Crystal record: V3Ni2Ge3 (Cmcm)

The starting structure is that of Zr3Fe2Si3 (Cmcm), with Zr replaced by V, Fe replaced by Ni, and Si replaced by Ge.

Method
VASP relaxed the atoms and the lattice in PBE, with PBE PAW potentials (V_pv, Ni_pv, Ge_d), a 520 eV cutoff, Gaussian smearing of 0.1 eV and 8×8×2 k-points along the computed cell's own vectors. The spins are collinear and spin–orbit coupling is left out, so no moment has an orbital part. An atom's moment is the part within a sphere round it, so the atoms' moments needn't add up to the cell's.

Computing times, on virtual CPUs of a shared Intel Xeon server
Method | k-points | Work | Runs | Total CPU time
PBE (VASP) | 8×8×2 | 1 cell of 16 atoms, relaxed | 7 | 6 h
A total includes any relaxation, mostly from another method's geometry, and further runs for band edges, spin states, other properties or references, whose cells and meshes can differ.

The PBE formation energy is against the pure elements, each relaxed by the same method, and has no fitted corrections. In a test on known compounds, such values lay typically 0.05 eV per atom from measured enthalpies, and over 0.18 in one case of ten. It doesn't show whether the crystal is stable against other compounds.

Structure
The crystal is orthorhombic, Cmcm (No. 63), with a = 3.626 Å, b = 9.786 Å, c = 12.377 Å. These and the sites are of the conventional cell, and the computed one has 16 atoms.

Element | Site | Position | Spin moment in PBE (μB)
V | 8f | 0, 0.0499, 0.1196 | 0.00
V | 4c | 0, 0.3683, 1/4 | 0.01
Ni | 8f | 0, 0.2271, 0.6032 | 0.00
Ge | 8f | 0, 0.3846, 0.0392 | 0.00
Ge | 4c | 0, 0.6337, 1/4 | 0.00

Results
Net spin moment of the 16-atom cell: PBE gives 0.00 μB
Formation energy: PBE gives −0.221 eV/atom
Volume: PBE gives 13.72 Å³ per atom

In PBE the state given has no atom with a moment of 0.1 μB or more, and no gap or one of under 0.1 eV. Its spins started with sizes of 2.5 μB on V and 1.5 μB on Ni. The crystal was first relaxed from a start with parallel spins, and two other patterns of signs were then tried at that geometry. Both ended with much the same moments as the first. An order that wasn't tried may lie lower. The relaxation kept the symmetry of the atoms and their starting spins. Any distortions of under 0.02 Å were then averaged out.